Orthorhombic GaP2N3 from first principles

GaP2N3 was derived from AlB2N3 (Cmcm; itself made from BN by substitution) by replacing Al by Ga, then replacing B by P.

How was it computed?
The geometry is from r2SCAN+rVV10 (VASP, 520 eV cutoff) under symmetry constraints. Values from rev-vdW-DF2 (VASP) follow a separate relaxation.

Computing times, on virtual CPUs of a shared Intel Xeon server
Method | k-points | One run
r2SCAN+rVV10 (VASP) | 11×11×5 | 3.5 min on 4 CPUs
rev-vdW-DF2 (VASP) | 11×11×5 | 2.9 min on 2 CPUs
r2SCAN (VASP) | 11×11×5 | 7.5 min on 2 CPUs
One run is the wall time to compute the 12-atom cell from scratch, at fixed geometry with those k-points, plus any analysis of its bands, orbitals and charges, which differs between methods.

An atom moved by 1.1 Å as the cell relaxed, so its bonds may not be those that it was built with. The cell's proportions changed by 44% as it relaxed. A machine-learned potential finds that this structure, once disturbed, distorts and gains at least 267 meV per atom. The formation energy's elemental references include orthorhombic P. The density of states is a broadened average over interpolated bands, and can be 20% or more from the value at the Fermi level itself.

Where are the atoms?
The crystal is orthorhombic, Cmcm (No. 63), with a = 3.363 Å, b = 14.676 Å, c = 5.370 Å. Its sites are P 4c (0, 0.0079, 3/4), 4c (0, 0.3323, 1/4); N 4c (0, 0.5280, 1/4), 4c (0, 0.1250, 3/4), 4c (0, 0.2212, 1/4); Ga 4c (0, 0.6585, 1/4).

What does the calculation predict?
Method | Formation energy (eV/atom) | Volume per atom (Å³) | Density of states within 0.4 eV of E_F (states/eV per atom)
r2SCAN+rVV10 | 0.195 | 11.04 | 0.25
rev-vdW-DF2 | 0.242 | 11.36 | 0.28

It has no band gap in r2SCAN+rVV10, and the states at the Fermi level are mainly N p and P p.

What is known of its stability?
In r2SCAN+rVV10 it is unstable against its elements.